Relaxed structures: Ge8S3Se5

One point defect at a time was put into Ge8S3Se5: S vacancy (site 1 of 2); Ge vacancy (site 1 of 6); S-on-Se antisite (site 3 of 4). The perfect cell has 32 atoms. Its lattice was held, and the atoms relaxed.

Ge8S3Se5 (P1), relaxed in r2SCAN+rVV10 (our DFT code):
32
Lattice="-0.0182 7.4593 4.5073 -0.0182 -7.4593 4.5073 10.8008 -3.7297 -0.0457" pbc="T T T"
Ge 3.97 -1.805 0.546
Ge 9.522 -5.596 1.722
Ge 9.522 -1.862 1.722
S 4.297 0 2.147
Se 4.227 -3.73 2.212
S 1.08 -1.862 2.32
S 1.08 1.862 2.32
Ge 6.677 -0.001 2.716
Ge 6.722 -3.73 2.765
Ge 1.408 -3.73 3.884
Ge 1.404 0 3.883
Ge 1.408 3.73 3.884
Se 6.445 -9.31 4.449
Se 6.445 -5.609 4.449
Se 6.445 -1.851 4.449
Se 6.445 1.85 4.449
Se 9.728 -7.459 4.512
Se 9.726 -3.729 4.517
Se 9.728 0.001 4.512
Se 9.726 3.73 4.517
Ge 3.953 -5.655 5.053
Ge 3.952 -1.805 5.053
Ge 3.953 1.804 5.053
Ge 9.504 -5.596 6.229
Ge 9.503 -1.862 6.229
Se 4.209 -3.73 6.719
S 4.279 0 6.654
S 1.062 -1.862 6.827
S 1.062 1.862 6.827
Ge 6.659 -0.001 7.224
Ge 6.703 -3.73 7.272
Ge 1.385 0 8.39

Ge8S3Se5 (P1), relaxed in rVV10 (our DFT code):
32
Lattice="-0.0248 7.7195 4.4929 -0.0248 -7.7195 4.4929 11.0484 -3.8598 -0.0604" pbc="T T T"
Ge 4.07 -1.864 0.572
Ge 9.753 -5.789 1.671
Ge 9.753 -1.929 1.67
S 1.125 -1.929 2.236
S 4.375 0 2.208
S 1.125 1.929 2.236
Se 4.3 -3.86 2.27
Ge 6.818 -0.001 2.736
Ge 6.866 -3.861 2.784
Ge 1.414 -3.86 3.839
Ge 1.424 0 3.826
Ge 1.414 3.86 3.839
Se 9.906 -7.719 4.404
Se 9.92 -3.859 4.407
Se 9.906 0.001 4.404
Se 9.92 3.86 4.407
Se 6.61 -9.637 4.508
Se 6.61 -5.803 4.508
Se 6.61 -1.917 4.508
Se 6.61 1.916 4.508
Ge 4.045 -5.856 5.064
Ge 4.045 -1.864 5.065
Ge 4.045 1.864 5.064
Ge 9.728 -5.789 6.163
Ge 9.728 -1.929 6.163
S 1.1 -1.929 6.729
S 4.35 0 6.7
S 1.1 1.929 6.729
Se 4.275 -3.86 6.763
Ge 6.794 -0.001 7.229
Ge 6.842 -3.861 7.276
Ge 1.399 0 8.319

Ge8S3Se5 (P1), relaxed in LDA (CP2K):
32
Lattice="-0.0172 7.4911 4.2299 -0.0172 -7.4911 4.2299 10.4374 -3.7456 -0.0418" pbc="T T T"
Ge 3.757 -1.816 0.501
Ge 9.155 -5.617 1.637
Ge 9.154 -1.871 1.637
Se 4.052 -3.746 2.145
S 1.1 -1.872 2.101
S 4.088 0 2.089
S 1.099 1.871 2.101
Ge 6.506 -0.002 2.537
Ge 6.576 -3.747 2.587
Ge 1.437 0.001 3.639
Ge 1.419 -3.745 3.659
Ge 1.419 3.746 3.659
Se 9.342 -7.49 4.159
Se 9.36 -3.744 4.163
Se 9.342 0.001 4.159
Se 9.36 3.747 4.163
Se 6.261 -9.35 4.255
Se 6.261 -5.635 4.255
Se 6.261 -1.859 4.255
Se 6.261 1.856 4.255
Ge 3.741 -5.677 4.73
Ge 3.74 -1.816 4.731
Ge 3.741 1.814 4.73
Ge 9.138 -5.617 5.867
Ge 9.137 -1.871 5.866
S 1.083 -1.872 6.331
S 4.071 0 6.318
S 1.082 1.871 6.331
Se 4.035 -3.746 6.375
Ge 6.559 -3.747 6.816
Ge 6.489 -0.002 6.766
Ge 1.42 0.001 7.869

A neutral S vacancy (site 1 of 2) in Ge8S3Se5 (P1), 32-atom cell, relaxed in r2SCAN+rVV10 (our DFT code):
31
Lattice="-0.0182 7.4593 4.5073 -0.0182 -7.4593 4.5073 10.8008 -3.7297 -0.0457" pbc="T T T"
Se 9.797 -3.652 0.19
Ge 3.936 -1.819 0.527
Ge 9.551 -5.587 1.781
Ge 9.865 -1.82 2.017
S 4.285 0.016 2.103
Se 4.215 -3.73 2.211
S 1.098 -1.882 2.335
Ge 6.718 -3.709 2.738
Ge 6.674 -0.009 2.698
Ge 1.365 0.143 3.623
Ge 1.273 3.504 3.63
Ge 1.373 -3.754 3.946
Se 6.41 -9.32 4.447
Se 6.474 -5.6 4.432
Se 6.374 -1.843 4.433
Se 6.47 1.855 4.436
Se 9.79 -3.729 4.476
Se 9.717 0.022 4.513
Se 9.737 -7.507 4.643
Ge 3.982 -5.651 4.998
Ge 3.979 1.805 5.042
Ge 3.883 -1.767 5.064
Ge 9.525 -5.576 6.243
Ge 9.48 -1.869 6.2
Se 4.151 -3.741 6.691
S 4.272 0.008 6.671
S 1.054 -1.894 6.856
S 1.013 1.854 6.88
Ge 6.653 -0.015 7.224
Ge 6.658 -3.721 7.255
Ge 1.371 -0.012 8.445

A neutral S vacancy (site 1 of 2) in Ge8S3Se5 (P1), 32-atom cell, relaxed in rVV10 (our DFT code):
31
Lattice="-0.0248 7.7195 4.4929 -0.0248 -7.7195 4.4929 11.0484 -3.8598 -0.0604" pbc="T T T"
Ge 4.033 -1.872 0.552
Ge 9.779 -5.773 1.709
Ge 10.131 -1.914 1.935
S 1.141 -1.917 2.238
S 4.345 0.02 2.178
Se 4.271 -3.856 2.264
Ge 6.849 -3.841 2.75
Ge 6.803 -0.006 2.718
Ge 1.391 0.144 3.575
Ge 1.324 3.669 3.606
Ge 1.389 -3.881 3.884
Se 9.979 -3.864 4.374
Se 9.91 0.013 4.389
Se 6.583 -9.639 4.519
Se 9.922 -7.777 4.529
Se 6.623 -5.794 4.488
Se 6.554 -1.913 4.491
Se 6.626 1.918 4.508
Se 9.956 3.93 4.551
Ge 4.063 -5.848 5.03
Ge 3.986 -1.837 5.069
Ge 4.055 1.865 5.052
Ge 9.702 -1.935 6.134
Ge 9.752 -5.792 6.178
S 1.102 -1.978 6.747
S 4.335 0.005 6.71
Se 4.23 -3.871 6.75
S 1.049 1.925 6.767
Ge 6.783 -0.013 7.231
Ge 6.81 -3.852 7.281
Ge 1.38 -0.005 8.363

A neutral S vacancy (site 1 of 2) in Ge8S3Se5 (P1), 32-atom cell, relaxed in LDA (CP2K):
31
Lattice="-0.0172 7.4911 4.2299 -0.0172 -7.4911 4.2299 10.4374 -3.7456 -0.0418" pbc="T T T"
Se 9.454 -3.629 0.107
Ge 3.711 -1.827 0.463
Ge 9.19 -5.552 1.701
Ge 9.653 -1.754 1.912
S 4.05 0.026 2.04
S 1.126 -1.936 2.108
Se 4.031 -3.73 2.151
Ge 6.493 -0.001 2.523
Ge 6.564 -3.722 2.553
Ge 1.312 3.507 3.404
Ge 1.543 -0.113 3.544
Ge 1.346 -3.83 3.721
Se 9.429 -3.733 4.091
Se 6.271 -5.621 4.237
Se 6.171 -1.843 4.236
Se 9.31 0.047 4.154
Se 6.225 -9.35 4.261
Se 9.308 -7.522 4.255
Se 6.268 1.873 4.252
Ge 3.758 -5.669 4.668
Ge 3.743 1.861 4.711
Ge 3.66 -1.764 4.766
Ge 9.11 -1.871 5.816
Ge 9.156 -5.583 5.858
Se 3.969 -3.763 6.349
S 1.069 -1.924 6.331
S 4.048 0.026 6.335
S 1.032 1.86 6.343
Ge 6.519 -3.73 6.808
Ge 6.478 -0.009 6.767
Ge 1.404 -0.018 7.882

A neutral Ge vacancy (site 1 of 6) in Ge8S3Se5 (P1), 32-atom cell, relaxed in r2SCAN+rVV10 (our DFT code):
31
Lattice="-0.0182 7.4593 4.5073 -0.0182 -7.4593 4.5073 10.8008 -3.7297 -0.0457" pbc="T T T"
Se 9.744 -3.714 0.17
Ge 3.896 -1.813 0.576
Ge 9.742 -5.655 1.846
Ge 9.739 -1.778 1.835
Se 4.232 -3.758 2.194
S 4.301 -0.011 2.152
S 1.181 -1.991 2.303
S 1.178 2.029 2.291
Ge 6.742 -3.752 2.739
Ge 6.678 -0.006 2.682
Ge 1.356 -3.716 3.879
Ge 1.363 3.744 3.876
Se 6.402 -9.325 4.425
Se 6.404 -5.626 4.416
Se 6.422 -1.873 4.411
Se 6.428 1.841 4.421
Se 9.645 -7.414 4.51
Se 9.877 -3.709 4.498
Se 9.66 -0.007 4.52
Ge 3.917 -1.82 5.012
Ge 3.914 1.799 5.019
Ge 3.892 -5.68 5.068
Ge 9.464 -5.49 6.145
Ge 9.464 -1.936 6.152
S 4.284 -0.016 6.615
Se 4.227 -3.732 6.69
S 1.004 -1.79 6.894
S 1.004 1.817 6.9
Ge 6.651 -0.026 7.207
Ge 6.708 -3.737 7.266
Ge 1.33 0.011 8.442

A neutral Ge vacancy (site 1 of 6) in Ge8S3Se5 (P1), 32-atom cell, relaxed in rVV10 (our DFT code):
31
Lattice="-0.0248 7.7195 4.4929 -0.0248 -7.7195 4.4929 11.0484 -3.8598 -0.0604" pbc="T T T"
Ge 3.989 -1.873 0.673
Ge 9.996 -5.84 1.737
Ge 9.997 -1.856 1.726
S 1.243 -2.063 2.165
S 1.24 2.108 2.156
Se 4.303 -3.895 2.306
S 4.348 -0.013 2.292
Ge 6.797 -0.006 2.746
Ge 6.896 -3.887 2.814
Ge 1.377 -3.853 3.779
Ge 1.383 3.887 3.781
Se 10.082 -3.835 4.322
Se 9.809 -7.674 4.352
Se 9.828 -0.009 4.366
Se 6.574 -9.645 4.534
Se 6.567 -5.833 4.52
Se 6.588 -1.937 4.518
Se 6.601 1.909 4.533
Se 9.901 3.876 4.506
Ge 3.969 -5.885 5.147
Ge 3.991 -1.88 5.051
Ge 3.998 1.859 5.061
Ge 9.705 -5.683 6.027
Ge 9.711 -2.005 6.044
S 1.059 -1.851 6.729
S 4.313 -0.017 6.689
S 1.068 1.884 6.734
Se 4.279 -3.859 6.788
Ge 6.752 -0.029 7.243
Ge 6.835 -3.863 7.322
Ge 1.356 0.012 8.32

A neutral Ge vacancy (site 1 of 6) in Ge8S3Se5 (P1), 32-atom cell, relaxed in LDA (CP2K):
31
Lattice="-0.0172 7.4911 4.2299 -0.0172 -7.4911 4.2299 10.4374 -3.7456 -0.0418" pbc="T T T"
Ge 3.696 -1.819 0.609
Ge 9.403 -5.674 1.704
Ge 9.407 -1.823 1.697
S 1.212 -2.031 2.065
S 1.213 2.025 2.074
Se 4.098 -3.762 2.186
S 4.07 -0.003 2.185
Ge 6.471 0.018 2.516
Ge 6.684 -3.761 2.652
Ge 1.362 -3.797 3.614
Ge 1.365 3.793 3.633
Se 9.254 -7.478 4.115
Se 9.458 -3.74 4.06
Se 9.268 -0.015 4.126
Se 6.237 -9.343 4.275
Se 6.206 -5.656 4.274
Se 6.257 -1.851 4.262
Se 6.285 1.869 4.263
Se 9.36 3.745 4.263
Ge 3.703 -1.824 4.696
Ge 3.739 1.853 4.719
Ge 3.628 -5.688 4.828
Ge 9.087 -5.54 5.736
Ge 9.091 -1.954 5.753
S 1.036 -1.813 6.32
S 4.051 0.005 6.286
S 1.04 1.809 6.32
Se 4.043 -3.722 6.398
Ge 6.552 -3.733 6.832
Ge 6.447 -0.014 6.774
Ge 1.373 -0.005 7.849

A neutral S-on-Se antisite (site 3 of 4) in Ge8S3Se5 (P1), 32-atom cell, relaxed in r2SCAN+rVV10 (our DFT code):
32
Lattice="-0.0182 7.4593 4.5073 -0.0182 -7.4593 4.5073 10.8008 -3.7297 -0.0457" pbc="T T T"
Ge 3.974 -1.802 0.547
Ge 9.505 -5.6 1.727
Ge 9.506 -1.859 1.728
S 4.304 0.001 2.15
Se 4.228 -3.729 2.214
S 1.056 -1.854 2.347
S 1.056 1.853 2.347
Ge 6.681 0.001 2.715
Ge 6.722 -3.73 2.755
Ge 1.392 -3.736 3.884
Ge 1.351 0 3.932
Ge 1.391 3.736 3.883
Se 6.462 -5.605 4.445
Se 6.459 -1.856 4.446
Se 6.448 -9.31 4.451
Se 9.721 -7.454 4.507
Se 9.719 -0.004 4.506
Se 6.446 1.851 4.452
Se 9.726 3.73 4.52
S 9.807 -3.729 4.561
Ge 3.967 -5.657 5.051
Ge 3.964 -1.805 5.051
Ge 3.954 1.803 5.054
Ge 9.509 -5.527 6.171
Ge 9.509 -1.931 6.17
Se 4.209 -3.73 6.719
S 4.287 -0.001 6.657
S 1.06 -1.856 6.816
S 1.06 1.856 6.816
Ge 6.666 -0.002 7.222
Ge 6.704 -3.73 7.273
Ge 1.384 0 8.385

A neutral S-on-Se antisite (site 3 of 4) in Ge8S3Se5 (P1), 32-atom cell, relaxed in rVV10 (our DFT code):
32
Lattice="-0.0248 7.7195 4.4929 -0.0248 -7.7195 4.4929 11.0484 -3.8598 -0.0604" pbc="T T T"
Ge 4.069 -1.863 0.578
Ge 9.738 -5.793 1.676
Ge 9.738 -1.925 1.677
S 4.378 0.001 2.214
Se 4.309 -3.86 2.274
S 1.102 -1.923 2.265
S 1.101 1.922 2.263
Ge 6.821 0 2.734
Ge 6.875 -3.861 2.78
Ge 1.398 -3.866 3.839
Ge 1.397 3.866 3.837
Ge 1.367 0 3.879
Se 9.898 -7.716 4.398
S 10.007 -3.858 4.448
Se 9.896 -0.001 4.397
Se 9.923 3.86 4.412
Se 6.609 -9.636 4.508
Se 6.625 -5.801 4.506
Se 6.626 -1.922 4.507
Se 6.612 1.917 4.509
Ge 4.054 -5.858 5.068
Ge 4.056 -1.865 5.064
Ge 4.047 1.865 5.065
Ge 9.733 -5.714 6.098
Ge 9.733 -2.003 6.097
S 1.099 -1.921 6.714
S 4.356 0 6.701
S 1.099 1.922 6.715
Se 4.273 -3.86 6.765
Ge 6.798 -0.002 7.227
Ge 6.841 -3.86 7.277
Ge 1.401 0.001 8.311

A neutral S-on-Se antisite (site 3 of 4) in Ge8S3Se5 (P1), 32-atom cell, relaxed in LDA (CP2K):
32
Lattice="-0.0172 7.4911 4.2299 -0.0172 -7.4911 4.2299 10.4374 -3.7456 -0.0418" pbc="T T T"
Ge 3.763 -1.814 0.506
Ge 9.14 -5.617 1.641
Ge 9.141 -1.872 1.643
Se 4.063 -3.745 2.147
S 1.075 -1.859 2.139
S 4.099 0.001 2.094
S 1.074 1.857 2.137
Ge 6.509 -0.001 2.531
Ge 6.586 -3.746 2.577
Ge 1.402 -3.75 3.661
Ge 1.358 0 3.707
Ge 1.401 3.75 3.659
Se 9.339 -7.491 4.157
Se 6.281 -5.631 4.249
S 9.415 -3.744 4.207
Se 9.335 0.002 4.155
Se 9.371 3.746 4.166
Se 6.266 -9.351 4.252
Se 6.279 -1.863 4.251
Se 6.266 1.859 4.254
Ge 3.757 -5.679 4.733
Ge 3.751 -1.816 4.727
Ge 3.743 1.816 4.728
Ge 9.138 -5.552 5.809
Ge 9.136 -1.935 5.808
S 1.081 -1.866 6.312
S 4.08 0 6.318
S 1.08 1.866 6.313
Se 4.037 -3.746 6.376
Ge 6.561 -3.748 6.812
Ge 6.494 -0.002 6.761
Ge 1.428 0.001 7.856
